Relaxed structures: CaGe2P2

One point defect at a time was put into CaGe2P2: Ge interstitial; Ar interstitial. The perfect cell has 35 atoms. Its lattice was held, and the atoms relaxed.

A neutral Ge interstitial in CaGe2P2 (R-3m), 35-atom cell, relaxed in r2SCAN+rVV10:
36
Lattice="-9.5255 3.2997 0 -1.9051 9.8992 0 1.9051 5.4995 -8.1168" pbc="T T T"
Ca -5.732 12.113 -8.073
Ca -1.889 12.102 -8.09
Ca -0.008 15.333 -8.109
Ca -3.926 15.458 -8.062
P -5.497 7.813 -6.408
P -0.047 10.733 -6.429
P -7.61 10.878 -6.259
P -2.047 14.38 -6.278
P -1.847 7.804 -6.243
P -3.839 11.037 -6.222
P -5.811 14.312 -6.238
Ge -8.367 15.794 -5.349
Ge -3.643 6.673 -5.136
Ge -0.054 6.689 -5.086
Ge -5.7 9.852 -5.088
Ge -1.933 9.991 -5.06
Ge -7.655 13 -5.147
Ge -3.959 13.235 -5.12
Ge -8.37 7.032 -4.553
Ge -1.894 5.532 -3.076
Ge -3.839 8.764 -3.066
Ge -5.734 12.091 -3.073
Ge -9.535 12.145 -3.048
Ge -1.978 12.105 -2.957
Ge -5.721 5.522 -2.874
Ge -7.634 8.838 -2.941
P -7.687 4.418 -1.853
P -3.76 4.411 -1.938
P -1.926 7.702 -1.906
P -3.916 10.892 -1.864
P -7.641 11.134 -1.863
P -9.55 7.741 -1.793
P -5.704 7.738 -1.811
Ca -1.858 3.174 -0.11
Ca -9.527 9.922 -0.077
Ca -5.621 3.413 -0.047

A neutral Ge interstitial in CaGe2P2 (R-3m), 35-atom cell, relaxed in rVV10:
36
Lattice="-9.6898 3.3567 0 -1.938 10.07 0 1.938 5.5944 -8.4163" pbc="T T T"
Ca -5.793 12.292 -8.395
Ca -1.909 12.29 -8.41
P -2.139 14.647 -6.753
P -5.654 7.875 -6.674
P 0.001 11.049 -6.664
P -1.913 7.948 -6.568
P -7.709 11.098 -6.562
P -5.91 14.557 -6.597
P -3.905 11.195 -6.543
Ge -3.779 6.756 -5.4
Ge -0.06 6.8 -5.421
Ge -7.773 13.314 -5.406
Ge -4.028 13.47 -5.441
Ge -8.724 16.224 -5.396
Ge -5.803 10.019 -5.341
Ge -1.957 10.148 -5.337
Ge 0.833 3.991 -4.72
Ge -1.866 5.554 -3.077
Ge -3.875 8.9 -3.098
Ge -9.719 12.332 -3.118
Ge -5.786 12.324 -3.113
Ge -7.684 8.991 -2.954
Ge -1.967 12.241 -2.955
Ge -5.752 5.569 -2.94
P -1.937 7.805 -1.908
P -3.921 11.112 -1.879
P -7.772 11.285 -1.917
P -7.787 4.429 -1.834
P -3.731 4.418 -1.845
P -9.646 7.832 -1.762
P -5.764 7.869 -1.801
Ca -9.7 10.084 -0.066
Ca -1.85 3.26 -0.02
Ca -5.739 3.419 -0.046
Ca -1.944 10.002 -0.004
Ca -5.943 10.161 -0.029

A neutral Ar interstitial in CaGe2P2 (R-3m), 35-atom cell, relaxed in r2SCAN+rVV10:
{"group": "R3", "cell": {"a": 10.081, "c": 24.351}, "sites": [["Ar", "3a", 0, 0, 0.063], ["Ca", "3a", 0, 0, 0.7132], ["Ca", "9b", 0.0406, 0.8033, 0.3795], ["Ca", "9b", 0.1139, 0.3932, 0.7047], ["Ge", "3a", 0, 0, 0.5019], ["Ge", "3a", 0, 0, 0.9191], ["Ge", "9b", 0.0484, 0.8063, 0.5833], ["Ge", "9b", 0.0524, 0.796, 0.174], ["Ge", "9b", 0.1417, 0.4307, 0.5043], ["Ge", "9b", 0.146, 0.435, 0.9225], ["P", "3a", 0, 0, 0.1758], ["P", "3a", 0, 0, 0.3078], ["P", "9b", 0.0445, 0.8088, 0.9673], ["P", "9b", 0.0474, 0.8087, 0.7889], ["P", "9b", 0.139, 0.4259, 0.1217], ["P", "9b", 0.1575, 0.4304, 0.2998]]}

A neutral Ar interstitial in CaGe2P2 (R-3m), 35-atom cell, relaxed in rVV10:
{"group": "R3", "cell": {"a": 10.255, "c": 25.249}, "sites": [["Ar", "3a", 0, 0, 0.0664], ["Ca", "3a", 0, 0, 0.713], ["Ca", "9b", 0.0403, 0.8026, 0.3794], ["Ca", "9b", 0.1146, 0.3943, 0.7036], ["Ge", "3a", 0, 0, 0.4973], ["Ge", "3a", 0, 0, 0.9218], ["Ge", "9b", 0.0516, 0.809, 0.5864], ["Ge", "9b", 0.0535, 0.7939, 0.1729], ["Ge", "9b", 0.1426, 0.431, 0.5003], ["Ge", "9b", 0.1472, 0.4367, 0.9252], ["P", "3a", 0, 0, 0.1773], ["P", "3a", 0, 0, 0.3105], ["P", "9b", 0.0447, 0.8093, 0.97], ["P", "9b", 0.0492, 0.8087, 0.7855], ["P", "9b", 0.1382, 0.4246, 0.1182], ["P", "9b", 0.1591, 0.4293, 0.3027]]}
